Relaxed structures: Na3Ba3BiP2

Shear strain was applied to Na3Ba3BiP2 between [0001] and [11-20]. The strain is the decrease of the right angle between them, in hundredths of a radian. Only the atoms relaxed in the strained cells.

Na3Ba3BiP2 (P-6), +1.8% shear strain between [0001] and [11-20], relaxed in PBEsol:
9
Lattice="0.0365 4.0595 -7.0312 0.0365 4.0595 7.0312 4.7742 0.043 0" pbc="T T T"
Bi 0.037 4.059 -2.344
P 2.387 0.022 0
Ba 2.41 3.286 0.134
Na 4.821 6.246 0.057
Na 0.02 1.008 1.631
P 0.036 4.059 2.343
Ba 2.456 6.393 2.761
Ba 2.406 2.565 4.137
Na 4.818 5.011 5.344

Na3Ba3BiP2 (P-6), +3.6% shear strain between [0001] and [11-20], relaxed in PBEsol:
9
Lattice="0.0731 4.0595 -7.0312 0.0731 4.0595 7.0312 4.7742 0.0859 0" pbc="T T T"
Bi 0.073 4.057 -2.343
P 2.387 0.045 -0.001
Ba 2.432 3.306 0.134
Na 4.867 6.286 0.056
Na 0.039 1.01 1.633
P 4.847 4.142 2.342
Ba 2.525 6.417 2.759
Ba 2.424 2.588 4.138
Na 4.861 5.055 5.345

Na3Ba3BiP2 (P-6), +5.4% shear strain between [0001] and [11-20], relaxed in PBEsol:
9
Lattice="0.1096 4.0595 -7.0312 0.1096 4.0595 7.0312 4.7742 0.1289 0" pbc="T T T"
Bi 4.883 4.183 -2.343
P 2.388 0.069 -0.001
Ba 2.454 3.324 0.135
Na 4.914 6.325 0.056
Na 0.059 1.013 1.635
P 4.882 4.18 2.34
Ba 2.594 6.444 2.756
Ba 2.443 2.613 4.14
Na 4.904 5.099 5.346
